SnMoTe4 (P21/m)

The starting structure is that of MoTe2 (P2_1/m), with half of the Mo replaced by Sn in one ordered arrangement.

We optimised the atoms and lattice with plane-wave PBE+D3(BJ) in our DFT code, keeping the symmetry. For comparison we relaxed it with r2SCAN+rVV10 (VASP).

Computing times, on virtual CPUs of a shared Intel Xeon (Granite Rapids) server
Method | k-points | One run
PBE+D3(BJ) (our DFT code) | 5×9×3 | 3.2 min on 1 CPU
r2SCAN+rVV10 (VASP) | 5×9×3 | not given
One run is the wall time to compute the 12-atom cell from scratch, at fixed geometry with those k-points, plus any analysis of its bands, orbitals and charges, which differs between methods.

A machine-learned potential finds that this structure, once disturbed, distorts and gains at least 8 meV per atom. The density of states is a broadened average over interpolated bands, and can be 20% or more from the value at the Fermi level itself.

data_SnMoTe4
_symmetry_space_group_name_H-M 'P21/m'
_symmetry_Int_Tables_number 11
_cell_length_a 6.711
_cell_length_b 3.724
_cell_length_c 13.108
_cell_angle_alpha 90
_cell_angle_beta 100.77
_cell_angle_gamma 90
loop_
_atom_site_label
_atom_site_fract_x
_atom_site_fract_y
_atom_site_fract_z
Mo1 0.1858 0.25 0.0058
Sn1 0.2454 0.75 0.4833
Te1 0.4505 0.25 0.6464
Te2 0.611 0.25 0.103
Te3 0.1398 0.75 0.1505
Te4 0.0082 0.75 0.6556

Property | Method and value
Formation energy (eV/atom) | PBE+D3(BJ) gives −0.076
Volume per atom (Å³) | PBE+D3(BJ) gives 26.82, r2SCAN+rVV10 gives 28.76
Density of states within 0.4 eV of E_F (states/eV per atom) | PBE+D3(BJ) gives 0.62, r2SCAN+rVV10 gives 0.56

It has no band gap in PBE+D3(BJ), and the states at the Fermi level are mainly Te p and Mo d.